Relaxed structures: SrCaPt2Ga

Biaxial strain was applied to SrCaPt2Ga in the (010) plane. Positive strain is tensile. Indices refer to the conventional cell of the ordered crystal (Imm2). The atoms and the rest of the lattice relaxed, so that the only stress is the imposed one.

SrCaPt2Ga (Imm2), relaxed in PBEsol:
{"group": "Imm2", "cell": {"a": 4.228, "b": 5.654, "c": 9.151}, "sites": [["Ca", "2a", 0, 0, 0.3075], ["Ga", "2b", 0, 0.5, 0.4967], ["Pt", "4d", 0, 0.254, 0.9989], ["Sr", "2a", 0, 0, 0.698]]}

SrCaPt2Ga (Imm2), relaxed in HSE06:
{"group": "Imm2", "cell": {"a": 4.259, "b": 5.732, "c": 9.28}, "sites": [["Ca", "2a", 0, 0, 0.3099], ["Ga", "2b", 0, 0.5, 0.4975], ["Pt", "4d", 0, 0.2493, 0.9985], ["Sr", "2a", 0, 0, 0.6956]]}

SrCaPt2Ga (Imm2), relaxed in HSEsol:
{"group": "Imm2", "cell": {"a": 4.222, "b": 5.669, "c": 9.169}, "sites": [["Ca", "2a", 0, 0, 0.309], ["Ga", "2b", 0, 0.5, 0.4974], ["Pt", "4d", 0, 0.25, 0.9987], ["Sr", "2a", 0, 0, 0.6962]]}

SrCaPt2Ga (Imm2), -0.5% biaxial strain in the (010) plane, relaxed in r2SCAN:
{"group": "Imm2", "cell": {"a": 4.223, "b": 5.733, "c": 9.197}, "sites": [["Ca", "2a", 0, 0, 0.3082], ["Ga", "2b", 0, 0.5, 0.4968], ["Pt", "4d", 0, 0.252, 0.9988], ["Sr", "2a", 0, 0, 0.6973]]}

SrCaPt2Ga (Imm2), -0.5% biaxial strain in the (010) plane, relaxed in PBEsol:
{"group": "Imm2", "cell": {"a": 4.207, "b": 5.672, "c": 9.106}, "sites": [["Ca", "2a", 0, 0, 0.3068], ["Ga", "2b", 0, 0.5, 0.4972], ["Pt", "4d", 0, 0.2543, 0.9989], ["Sr", "2a", 0, 0, 0.6983]]}

SrCaPt2Ga (Imm2), -0.5% biaxial strain in the (010) plane, relaxed in HSE06:
{"group": "Imm2", "cell": {"a": 4.24, "b": 5.748, "c": 9.228}, "sites": [["Ca", "2a", 0, 0, 0.309], ["Ga", "2b", 0, 0.5, 0.4979], ["Pt", "4d", 0, 0.2497, 0.9986], ["Sr", "2a", 0, 0, 0.696]]}

SrCaPt2Ga (Imm2), -0.5% biaxial strain in the (010) plane, relaxed in HSEsol:
{"group": "Imm2", "cell": {"a": 4.201, "b": 5.686, "c": 9.124}, "sites": [["Ca", "2a", 0, 0, 0.3083], ["Ga", "2b", 0, 0.5, 0.4977], ["Pt", "4d", 0, 0.2504, 0.9987], ["Sr", "2a", 0, 0, 0.6965]]}

SrCaPt2Ga (Imm2), -1% biaxial strain in the (010) plane, relaxed in r2SCAN:
{"group": "Imm2", "cell": {"a": 4.202, "b": 5.752, "c": 9.151}, "sites": [["Ca", "2a", 0, 0, 0.3075], ["Ga", "2b", 0, 0.5, 0.4973], ["Pt", "4d", 0, 0.2523, 0.9988], ["Sr", "2a", 0, 0, 0.6976]]}

SrCaPt2Ga (Imm2), -1% biaxial strain in the (010) plane, relaxed in PBEsol:
{"group": "Imm2", "cell": {"a": 4.186, "b": 5.691, "c": 9.06}, "sites": [["Ca", "2a", 0, 0, 0.306], ["Ga", "2b", 0, 0.5, 0.4976], ["Pt", "4d", 0, 0.2547, 0.9989], ["Sr", "2a", 0, 0, 0.6986]]}

SrCaPt2Ga (Imm2), -1% biaxial strain in the (010) plane, relaxed in HSE06:
{"group": "Imm2", "cell": {"a": 4.219, "b": 5.766, "c": 9.181}, "sites": [["Ca", "2a", 0, 0, 0.3083], ["Ga", "2b", 0, 0.5, 0.4983], ["Pt", "4d", 0, 0.25, 0.9986], ["Sr", "2a", 0, 0, 0.6963]]}

SrCaPt2Ga (Imm2), -1% biaxial strain in the (010) plane, relaxed in HSEsol:
{"group": "Imm2", "cell": {"a": 4.18, "b": 5.703, "c": 9.078}, "sites": [["Ca", "2a", 0, 0, 0.3076], ["Ga", "2b", 0, 0.5, 0.4981], ["Pt", "4d", 0, 0.2507, 0.9988], ["Sr", "2a", 0, 0, 0.6968]]}

SrCaPt2Ga (Imm2), -1.5% biaxial strain in the (010) plane, relaxed in r2SCAN:
{"group": "Imm2", "cell": {"a": 4.181, "b": 5.772, "c": 9.105}, "sites": [["Ca", "2a", 0, 0, 0.3067], ["Ga", "2b", 0, 0.5, 0.4979], ["Pt", "4d", 0, 0.2527, 0.9988], ["Sr", "2a", 0, 0, 0.6978]]}

SrCaPt2Ga (Imm2), -1.5% biaxial strain in the (010) plane, relaxed in PBEsol:
{"group": "Imm2", "cell": {"a": 4.164, "b": 5.711, "c": 9.014}, "sites": [["Ca", "2a", 0, 0, 0.3052], ["Ga", "2b", 0, 0.5, 0.4982], ["Pt", "4d", 0, 0.2552, 0.9988], ["Sr", "2a", 0, 0, 0.6989]]}

SrCaPt2Ga (Imm2), -1.5% biaxial strain in the (010) plane, relaxed in HSE06:
{"group": "Imm2", "cell": {"a": 4.198, "b": 5.784, "c": 9.135}, "sites": [["Ca", "2a", 0, 0, 0.3076], ["Ga", "2b", 0, 0.5, 0.4987], ["Pt", "4d", 0, 0.2504, 0.9986], ["Sr", "2a", 0, 0, 0.6966]]}

SrCaPt2Ga (Imm2), -1.5% biaxial strain in the (010) plane, relaxed in HSEsol:
{"group": "Imm2", "cell": {"a": 4.159, "b": 5.721, "c": 9.032}, "sites": [["Ca", "2a", 0, 0, 0.3069], ["Ga", "2b", 0, 0.5, 0.4984], ["Pt", "4d", 0, 0.2511, 0.9988], ["Sr", "2a", 0, 0, 0.6971]]}

SrCaPt2Ga (Imm2), -1.5% biaxial strain in the (010) plane, other dimensions held, relaxed in r2SCAN:
{"group": "Imm2", "cell": {"a": 4.181, "b": 5.713, "c": 9.105}, "sites": [["Ca", "2a", 0, 0, 0.3065], ["Ga", "2b", 0, 0.5, 0.4974], ["Pt", "4d", 0, 0.2533, 0.9989], ["Sr", "2a", 0, 0, 0.6982]]}

SrCaPt2Ga (Imm2), -1.5% biaxial strain in the (010) plane, other dimensions held, relaxed in PBEsol:
{"group": "Imm2", "cell": {"a": 4.164, "b": 5.654, "c": 9.014}, "sites": [["Ca", "2a", 0, 0, 0.3052], ["Ga", "2b", 0, 0.5, 0.4977], ["Pt", "4d", 0, 0.2554, 0.999], ["Sr", "2a", 0, 0, 0.6991]]}

SrCaPt2Ga (Imm2), -1.5% biaxial strain in the (010) plane, other dimensions held, relaxed in HSE06:
{"group": "Imm2", "cell": {"a": 4.198, "b": 5.731, "c": 9.135}, "sites": [["Ca", "2a", 0, 0, 0.3074], ["Ga", "2b", 0, 0.5, 0.4981], ["Pt", "4d", 0, 0.2511, 0.9988], ["Sr", "2a", 0, 0, 0.6969]]}

SrCaPt2Ga (Imm2), -1.5% biaxial strain in the (010) plane, other dimensions held, relaxed in HSEsol:
{"group": "Imm2", "cell": {"a": 4.159, "b": 5.668, "c": 9.032}, "sites": [["Ca", "2a", 0, 0, 0.3067], ["Ga", "2b", 0, 0.5, 0.4979], ["Pt", "4d", 0, 0.2517, 0.9989], ["Sr", "2a", 0, 0, 0.6974]]}
